Relaxed structures: TiNiSi4

Films of TiNiSi4 with (11-20) faces were cut to different thicknesses. Each has the bulk's composition, and bare surfaces. Indices refer to the conventional cell of the ordered crystal (R-3m). The in-plane lattice was held at the bulk's, and all atoms relaxed.

The (11-20) surface of TiNiSi4 (R-3m), 9.1 Å film, relaxed in PBEsol:
30
Lattice="7.8323 0.0001 0 -1.6935 6.0762 0 0 0 20.2838" pbc="T T F"
Si 6.622 0.703 6.451
Si 4.832 2.372 6.496
Si 1.307 3.704 6.496
Si -0.483 5.373 6.451
Ni -0.847 3.038 6.569
Ti 3.916 0 6.66
Si 2.182 0.611 8.311
Si 0.416 2.289 8.28
Ti 3.069 3.038 8.296
Si 5.723 3.787 8.28
Si 3.956 5.466 8.311
Ni 0 0 8.421
Ti 3.916 0 10.142
Si 6.488 0.749 10.142
Si 4.775 2.473 10.142
Ni -0.847 3.038 10.142
Si 1.364 3.603 10.142
Si -0.349 5.327 10.142
Ni 0 0 11.863
Si 2.182 0.611 11.973
Si 0.416 2.289 12.003
Ti 3.069 3.038 11.987
Si 5.723 3.787 12.003
Si 3.956 5.466 11.973
Ti 3.916 0 13.623
Ni -0.847 3.038 13.714
Si 6.622 0.703 13.833
Si 4.832 2.372 13.788
Si 1.307 3.704 13.788
Si -0.483 5.373 13.833
